NbMo2Al (Ama2)

The starting structure is that of Mo3Al (Pm-3n), with 1/3 of the Mo replaced by Nb in one ordered arrangement.

We optimised the atoms and lattice with plane-wave PBEsol in VASP, keeping the symmetry. For comparison we relaxed it with the machine-learned potential PET-MAD-S 1.6.

Computing times, on virtual CPUs of a shared server
Method | k-points | One run
PBEsol (VASP) | 7×7×7 | 78 s on 2 CPUs
r2SCAN (VASP) | 7×7×7 | 2.5 min on 6 CPUs
PET-MAD-S 1.6 | n/a | under 1 s on 1 CPU
One run is the wall time to compute the 8-atom cell from scratch, at fixed geometry with those k-points, plus any analysis of its bands, orbitals and charges, which differs between methods.

The density of states is a broadened average over interpolated bands, and can be 20% or more from the value at the Fermi level itself. The orbitals' densities at the program's own Fermi level add up to more than the PBEsol density of states. Two such values in three are over 10% too low, and some by half.

Orthorhombic, Ama2 (No. 40), with a = 4.997 Å, b = 7.057 Å, c = 7.068 Å
Al 4b (3/4, 0.247, 0.250)
Nb 4b (1/4, 0.374, 0.375)
Mo 4b (1/4, 0.125, 0.125), 4a (0, 0, 0.499)

Property | Method and value
Formation energy (eV/atom) | PBEsol gives −0.244, PET-MAD-S 1.6 gives −0.258
Bulk modulus (GPa) | PBEsol gives 217, PET-MAD-S 1.6 gives 177
Density of states within 0.4 eV of E_F (states/eV per atom) | PBEsol gives 0.63
Shear modulus (GPa) | PBEsol gives 113, PET-MAD-S 1.6 gives 109

At 0 K, PBEsol finds no imaginary vibration at the zone centre.